Relaxed structures: Sc3HfAl8

In Sc3HfAl8, one Sc atom in 12 (next to 12 Al, 1 Hf and 3 Sc) was replaced by Mg, Y or Er. All runs used one cell of 48 atoms, in which the atoms and the lattice relaxed.

Sc3HfAl8 (R3m), relaxed in r2SCAN:
{"group": "R3m", "cell": {"a": 5.317, "c": 26.049}, "sites": [["Al", "3a", 0, 0, 0.3127], ["Al", "3a", 0, 0, 0.8127], ["Al", "9b", 0.0004, 0.5002, 0.5636], ["Al", "9b", 0.1671, 0.3343, 0.3952], ["Hf", "3a", 0, 0, 0.6253], ["Sc", "3a", 0, 0, 0.1252], ["Sc", "3a", 0, 0, 0.5006], ["Sc", "3a", 0, 0, 0.9998]]}

Sc3HfAl8 (R3m), relaxed in PBEsol:
{"group": "R3m", "cell": {"a": 5.297, "c": 25.952}, "sites": [["Al", "3a", 0, 0, 0.3127], ["Al", "3a", 0, 0, 0.8127], ["Al", "9b", 0.0003, 0.5002, 0.5635], ["Al", "9b", 0.1671, 0.3342, 0.3953], ["Hf", "3a", 0, 0, 0.6253], ["Sc", "3a", 0, 0, 0.1252], ["Sc", "3a", 0, 0, 0.5006], ["Sc", "3a", 0, 0, 0.9998]]}

Sc3HfAl8 (R3m), relaxed in HSE06:
{"group": "R3m", "cell": {"a": 5.326, "c": 26.088}, "sites": [["Al", "3a", 0, 0, 0.1873], ["Al", "3a", 0, 0, 0.6873], ["Al", "9b", 0.0009, 0.5004, 0.9381], ["Al", "9b", 0.1668, 0.3337, 0.7698], ["Hf", "3a", 0, 0, 0.3747], ["Sc", "3a", 0, 0, 0.0002], ["Sc", "3a", 0, 0, 0.4994], ["Sc", "3a", 0, 0, 0.8748]]}

Sc3HfAl8 (R3m), relaxed in HSEsol:
{"group": "R3m", "cell": {"a": 5.295, "c": 25.933}, "sites": [["Al", "3a", 0, 0, 0.3127], ["Al", "3a", 0, 0, 0.8127], ["Al", "9b", 0.0003, 0.5002, 0.5636], ["Al", "9b", 0.1671, 0.3342, 0.3952], ["Hf", "3a", 0, 0, 0.6253], ["Sc", "3a", 0, 0, 0.1252], ["Sc", "3a", 0, 0, 0.5006], ["Sc", "3a", 0, 0, 0.9998]]}

Mg substituting for Sc (next to 12 Al, 1 Hf and 3 Sc) in Sc3HfAl8 (R3m), 1 in 12, relaxed in r2SCAN:
{"group": "R3m", "cell": {"a": 10.63, "c": 26.079}, "sites": [["Al", "3a", 0, 0, 0.1877], ["Al", "3a", 0, 0, 0.6874], ["Al", "9b", 0.0833, 0.1667, 0.6033], ["Al", "9b", 0.0838, 0.1677, 0.1059], ["Al", "9b", 0.1661, 0.083, 0.7714], ["Al", "9b", 0.1663, 0.0832, 0.2698], ["Al", "9b", 0.1667, 0.3334, 0.5206], ["Al", "9b", 0.1679, 0.3357, 0.0206], ["Al", "18c", 0.0009, 0.2523, 0.936], ["Al", "18c", 0.083, 0.4159, 0.1047], ["Hf", "3a", 0, 0, 0.875], ["Hf", "9b", 0.1669, 0.3339, 0.208], ["Mg", "3a", 0, 0, 0.9986], ["Sc", "3a", 0, 0, 0.3752], ["Sc", "3a", 0, 0, 0.5003], ["Sc", "9b", 0.0003, 0.5002, 0.9993], ["Sc", "9b", 0.1667, 0.3335, 0.8337], ["Sc", "9b", 0.1682, 0.3363, 0.7078]]}

Mg substituting for Sc (next to 12 Al, 1 Hf and 3 Sc) in Sc3HfAl8 (R3m), 1 in 12, relaxed in PBEsol:
{"group": "R3m", "cell": {"a": 10.594, "c": 25.989}, "sites": [["Al", "3a", 0, 0, 0.3126], ["Al", "3a", 0, 0, 0.8123], ["Al", "9b", 0, 0.5, 0.8127], ["Al", "9b", 0.0027, 0.5013, 0.3127], ["Al", "9b", 0.0831, 0.1661, 0.2286], ["Al", "9b", 0.0831, 0.1662, 0.7301], ["Al", "9b", 0.1666, 0.0833, 0.3967], ["Al", "9b", 0.1678, 0.0839, 0.8941], ["Al", "18c", 0.0004, 0.2507, 0.5621], ["Al", "18c", 0.0817, 0.4141, 0.7307], ["Hf", "3a", 0, 0, 0.125], ["Hf", "9b", 0.0005, 0.5003, 0.1253], ["Mg", "3a", 0, 0, 0.0013], ["Sc", "3a", 0, 0, 0.4997], ["Sc", "3a", 0, 0, 0.6248], ["Sc", "9b", 0.0002, 0.5001, 0.4997], ["Sc", "9b", 0.0029, 0.5014, 0.6255], ["Sc", "9b", 0.1669, 0.3337, 0.334]]}

Mg substituting for Sc (next to 12 Al, 1 Hf and 3 Sc) in Sc3HfAl8 (R3m), 1 in 12, relaxed in HSE06:
{"group": "R3m", "cell": {"a": 10.649, "c": 26.13}, "sites": [["Al", "3a", 0, 0, 0.1878], ["Al", "3a", 0, 0, 0.6874], ["Al", "9b", 0.0833, 0.1667, 0.6032], ["Al", "9b", 0.0839, 0.1678, 0.1061], ["Al", "9b", 0.1661, 0.083, 0.7714], ["Al", "9b", 0.1662, 0.0831, 0.2698], ["Al", "9b", 0.1667, 0.3334, 0.5206], ["Al", "9b", 0.168, 0.3361, 0.0206], ["Al", "18c", 0.001, 0.2527, 0.9359], ["Al", "18c", 0.083, 0.4158, 0.1047], ["Hf", "3a", 0, 0, 0.875], ["Hf", "9b", 0.167, 0.334, 0.208], ["Mg", "3a", 0, 0, 0.9985], ["Sc", "3a", 0, 0, 0.3752], ["Sc", "3a", 0, 0, 0.5004], ["Sc", "9b", 0.0003, 0.5002, 0.9993], ["Sc", "9b", 0.1667, 0.3334, 0.8337], ["Sc", "9b", 0.1684, 0.3369, 0.7077]]}

Mg substituting for Sc (next to 12 Al, 1 Hf and 3 Sc) in Sc3HfAl8 (R3m), 1 in 12, relaxed in HSEsol:
{"group": "R3m", "cell": {"a": 10.586, "c": 25.976}, "sites": [["Al", "3a", 0, 0, 0.1878], ["Al", "3a", 0, 0, 0.6874], ["Al", "9b", 0.0833, 0.1667, 0.6032], ["Al", "9b", 0.0839, 0.1678, 0.1061], ["Al", "9b", 0.1661, 0.083, 0.7715], ["Al", "9b", 0.1662, 0.0831, 0.2698], ["Al", "9b", 0.1667, 0.3334, 0.5206], ["Al", "9b", 0.1681, 0.3362, 0.0206], ["Al", "18c", 0.001, 0.2528, 0.9359], ["Al", "18c", 0.083, 0.4158, 0.1047], ["Hf", "3a", 0, 0, 0.875], ["Hf", "9b", 0.167, 0.334, 0.208], ["Mg", "3a", 0, 0, 0.9986], ["Sc", "3a", 0, 0, 0.3752], ["Sc", "3a", 0, 0, 0.5004], ["Sc", "9b", 0.0003, 0.5002, 0.9993], ["Sc", "9b", 0.1667, 0.3334, 0.8336], ["Sc", "9b", 0.1684, 0.3367, 0.7078]]}

Y substituting for Sc (next to 12 Al, 1 Hf and 3 Sc) in Sc3HfAl8 (R3m), 1 in 12, relaxed in r2SCAN:
{"group": "R3m", "cell": {"a": 10.66, "c": 26.123}, "sites": [["Al", "3a", 0, 0, 0.1872], ["Al", "3a", 0, 0, 0.6875], ["Al", "9b", 0.0004, 0.5002, 0.6872], ["Al", "9b", 0.083, 0.166, 0.1029], ["Al", "9b", 0.0842, 0.1684, 0.6057], ["Al", "9b", 0.1663, 0.0832, 0.7697], ["Al", "9b", 0.1663, 0.0832, 0.2714], ["Al", "9b", 0.1682, 0.3364, 0.5208], ["Al", "18c", 0.0004, 0.2521, 0.4359], ["Al", "18c", 0.084, 0.4171, 0.6049], ["Hf", "3a", 0, 0, 0.3734], ["Hf", "9b", 0.0002, 0.5001, 0.3747], ["Sc", "3a", 0, 0, 0.0003], ["Sc", "3a", 0, 0, 0.8748], ["Sc", "9b", 0.0001, 0.5001, 0.0001], ["Sc", "9b", 0.0031, 0.5016, 0.8752], ["Sc", "9b", 0.1668, 0.3335, 0.8328], ["Y", "3a", 0, 0, 0.5]]}

Y substituting for Sc (next to 12 Al, 1 Hf and 3 Sc) in Sc3HfAl8 (R3m), 1 in 12, relaxed in PBEsol:
{"group": "R3m", "cell": {"a": 10.619, "c": 26.021}, "sites": [["Al", "3a", 0, 0, 0.3128], ["Al", "3a", 0, 0, 0.8125], ["Al", "9b", 0.0029, 0.5015, 0.3125], ["Al", "9b", 0.0832, 0.1663, 0.7302], ["Al", "9b", 0.0832, 0.1664, 0.2287], ["Al", "9b", 0.1661, 0.083, 0.397], ["Al", "9b", 0.1669, 0.3337, 0.1462], ["Al", "9b", 0.1683, 0.0841, 0.8945], ["Al", "18c", 0.0002, 0.2496, 0.5618], ["Al", "18c", 0.0817, 0.4147, 0.7306], ["Hf", "3a", 0, 0, 0.1265], ["Hf", "9b", 0.1667, 0.3335, 0.4586], ["Sc", "3a", 0, 0, 0.4998], ["Sc", "3a", 0, 0, 0.6252], ["Sc", "9b", 0.0002, 0.5001, 0.0005], ["Sc", "9b", 0.1668, 0.3335, 0.8333], ["Sc", "9b", 0.1682, 0.3365, 0.9582], ["Y", "3a", 0, 0, 0]]}

Y substituting for Sc (next to 12 Al, 1 Hf and 3 Sc) in Sc3HfAl8 (R3m), 1 in 12, relaxed in HSE06:
{"group": "R3m", "cell": {"a": 10.678, "c": 26.16}, "sites": [["Al", "3a", 0, 0, 0.1872], ["Al", "3a", 0, 0, 0.6875], ["Al", "9b", 0.0004, 0.5002, 0.6872], ["Al", "9b", 0.083, 0.166, 0.1028], ["Al", "9b", 0.0842, 0.1684, 0.6056], ["Al", "9b", 0.1663, 0.0832, 0.7697], ["Al", "9b", 0.1664, 0.0832, 0.2714], ["Al", "9b", 0.1682, 0.3364, 0.5208], ["Al", "18c", 0.0003, 0.252, 0.4359], ["Al", "18c", 0.0841, 0.4172, 0.6049], ["Hf", "3a", 0, 0, 0.3734], ["Hf", "9b", 0.0002, 0.5001, 0.3747], ["Sc", "3a", 0, 0, 0.0003], ["Sc", "3a", 0, 0, 0.8747], ["Sc", "9b", 0.0001, 0.5001, 0.0001], ["Sc", "9b", 0.0033, 0.5017, 0.8752], ["Sc", "9b", 0.1668, 0.3335, 0.8328], ["Y", "3a", 0, 0, 0.5]]}

Y substituting for Sc (next to 12 Al, 1 Hf and 3 Sc) in Sc3HfAl8 (R3m), 1 in 12, relaxed in HSEsol:
{"group": "R3m", "cell": {"a": 10.614, "c": 26.004}, "sites": [["Al", "3a", 0, 0, 0.3128], ["Al", "3a", 0, 0, 0.8125], ["Al", "9b", 0.003, 0.5015, 0.3125], ["Al", "9b", 0.0832, 0.1663, 0.7303], ["Al", "9b", 0.0832, 0.1664, 0.2286], ["Al", "9b", 0.166, 0.083, 0.3972], ["Al", "9b", 0.1669, 0.3337, 0.1462], ["Al", "9b", 0.1684, 0.0842, 0.8944], ["Al", "18c", 0.0002, 0.2495, 0.5617], ["Al", "18c", 0.0817, 0.4147, 0.7307], ["Hf", "3a", 0, 0, 0.1266], ["Hf", "9b", 0.1668, 0.3335, 0.4586], ["Sc", "3a", 0, 0, 0.4997], ["Sc", "3a", 0, 0, 0.6253], ["Sc", "9b", 0.0002, 0.5001, 0.0005], ["Sc", "9b", 0.1667, 0.3335, 0.8332], ["Sc", "9b", 0.1683, 0.3366, 0.9582], ["Y", "3a", 0, 0, 0]]}
